Relaxed structures: Co6Cu

Films of Co6Cu with (11-20) faces were cut to different thicknesses. Each has the bulk's composition, and bare surfaces. Indices refer to the conventional cell of the ordered crystal (R-3m). On the cubic axes of the simpler crystal in which Co and Cu aren't told apart, (11-20) is of the type {110}. The in-plane lattice was held at the bulk's, and all atoms relaxed.

The (11-20) surface of Co6Cu (R-3m), 3.7 Å film, spin-polarized, relaxed in PBEsol:
21
Lattice="14.1944 0 0 -0.4247 4.2315 0 0 0 15.4553" pbc="T T F"
Cu -0.212 2.116 6.513
Co 10.093 0.309 6.607
Co 2.01 0.894 6.622
Co 7.948 1.518 6.608
Co 5.821 2.713 6.608
Co 11.76 3.338 6.622
Co 3.676 3.922 6.607
Cu 0 0 7.728
Co 6.041 0.604 7.728
Co 11.98 1.19 7.728
Co 3.907 1.785 7.728
Co 9.862 2.447 7.728
Co 1.79 3.041 7.728
Co 7.729 3.627 7.728
Co 10.093 0.309 8.848
Co 2.01 0.894 8.833
Co 7.948 1.518 8.848
Co 5.821 2.713 8.848
Co 11.76 3.338 8.833
Co 3.676 3.922 8.848
Cu -0.212 2.116 8.942

The (11-20) surface of Co6Cu (R-3m), 4.9 Å film, spin-polarized, relaxed in PBEsol:
28
Lattice="14.1944 0 0 -0.4247 4.2315 0 0 0 16.683" pbc="T T F"
Cu -0.212 2.116 6.514
Co 10.078 0.298 6.637
Co 2.016 0.886 6.649
Co 7.95 1.516 6.634
Co 5.82 2.716 6.634
Co 11.753 3.345 6.649
Co 3.692 3.933 6.637
Cu 0 0 7.667
Co 6.039 0.603 7.678
Co 11.981 1.223 7.675
Co 3.893 1.809 7.681
Co 9.876 2.422 7.681
Co 1.789 3.009 7.675
Co 7.731 3.629 7.678
Co 10.089 0.306 9.002
Co 2.001 0.893 9.008
Co 7.943 1.513 9.005
Cu -0.212 2.116 9.016
Co 5.826 2.719 9.005
Co 11.769 3.339 9.008
Co 3.681 3.925 9.002
Co 6.032 0.6 10.049
Co 11.966 1.23 10.034
Co 3.904 1.818 10.046
Co 9.866 2.414 10.046
Co 1.804 3.002 10.034
Co 7.737 3.631 10.049
Cu 0 0 10.169

The (11-20) surface of Co6Cu (R-3m), 6.1 Å film, spin-polarized, relaxed in PBEsol:
35
Lattice="14.1944 0 0 -0.4247 4.2315 0 0 0 17.9106" pbc="T T F"
Cu -0.212 2.116 6.501
Co 10.074 0.303 6.615
Co 2.021 0.897 6.629
Co 7.947 1.516 6.614
Co 5.823 2.715 6.614
Co 11.749 3.334 6.629
Co 3.696 3.928 6.615
Cu 0 0 7.661
Co 6.039 0.604 7.691
Co 11.969 1.205 7.693
Co 3.9 1.798 7.696
Co 9.87 2.433 7.696
Co 1.8 3.026 7.693
Co 7.731 3.627 7.691
Co 10.099 0.319 8.955
Co 1.997 0.889 8.955
Co 7.945 1.515 8.955
Cu -0.212 2.116 8.955
Co 5.825 2.716 8.955
Co 11.773 3.343 8.955
Co 3.671 3.913 8.955
Cu 0 0 10.249
Co 6.039 0.604 10.22
Co 11.969 1.205 10.218
Co 3.9 1.798 10.215
Co 9.87 2.433 10.215
Co 1.8 3.026 10.218
Co 7.731 3.627 10.22
Co 10.074 0.303 11.295
Co 2.021 0.897 11.282
Co 7.947 1.516 11.296
Co 5.823 2.715 11.296
Co 11.749 3.334 11.282
Co 3.696 3.928 11.295
Cu -0.212 2.116 11.41
